Computed properties of Nb2RuAl3 (R-3m)

Nb2RuAl3 was modelled from Hf2RuAl3 (R-3m) by replacing Hf by Nb.

How was it computed?
We optimised the atoms and lattice with plane-wave r2SCAN in our DFT code, keeping the symmetry. For comparison we relaxed it with the hybrid HSE06 (our DFT code).

Computing times, on virtual CPUs of a shared AMD EPYC server
Method | k-points | One run
r2SCAN (our DFT code) | 8×8×8 | 32 s on 1 CPU
LAK (VASP) | 8×8×8 | not given
HSE06 (our DFT code) | 7×7×7 | 55 s on 2 CPUs
HISS (our DFT code) | 7×7×7 | 52 s on 2 CPUs
One run is the wall time to compute the 6-atom cell from scratch, at fixed geometry with those k-points, plus any analysis of its bands, orbitals and charges, which differs between methods.

The plasma energy is the unscreened one, from the bands' slopes on the Fermi surface, which was sampled on a fine grid of its own, and not on the k-mesh. It is not the plasmon's energy, which is shifted by transitions between bands. Among metals that have been measured, Drude fits to optical data mostly come within 10% of such values for simple and noble metals. They are up to about 40% lower for transition metals and their compounds, and lower still for strongly correlated ones. The mean over directions is a root mean square. The resistivity is only the part that phonons cause in a perfect, ordered crystal, by the Boltzmann equation with harmonic phonons and no thermal expansion. In tests, half of 74 compounds measured 1.1 to 2 times r2SCAN's value, or 1.2 to 2.1 times PBEsol's, in part from their defects. A quarter measured more, carbides often several times as much, and a few about a third less than was computed. With a mean free path under about 3 nm a real metal's resistivity begins to saturate. That is left out, and may be why PBEsol puts titanium's and vanadium's about 25% high. Vanadium's is 60% high in r2SCAN, which makes its coupling too strong. The mean over directions is the inverse of the mean conductivity, and is near a polycrystal's value. HSE06 tends to make a metal's bands too wide and its moments too large, so a GGA is often nearer to measurement.

Where are the atoms?
data_Nb2RuAl3
_symmetry_space_group_name_H-M 'R-3m'
_symmetry_Int_Tables_number 166
_cell_length_a 5.173
_cell_length_b 5.173
_cell_length_c 12.041
_cell_angle_alpha 90
_cell_angle_beta 90
_cell_angle_gamma 120
loop_
_atom_site_label
_atom_site_fract_x
_atom_site_fract_y
_atom_site_fract_z
Al1 0 0.5 0.5
Ru1 0 0 0
Nb1 0 0 0.3814

What is known of its stability?
At 0 K, r2SCAN finds no imaginary vibration in a supercell of 48 atoms.

What does the calculation predict?
Method | Formation energy (eV/atom) | Volume per atom (Å³) | Resistivity from phonons at 300 K (mean over directions), in μΩ cm | Drude plasma energy (mean over directions), in eV
r2SCAN | −0.523 | 15.50 | 48.2 | 4.14
HSE06 | −0.552 | 15.36 | n/a | n/a

It has no band gap in r2SCAN, and the states at the Fermi level are mainly Nb d and Ru d. It has none in HSE06 or HISS either.

What has been measured?
A sample of this composition has been made, with a cell that fits P63/mmc (Cerba et al., 1993).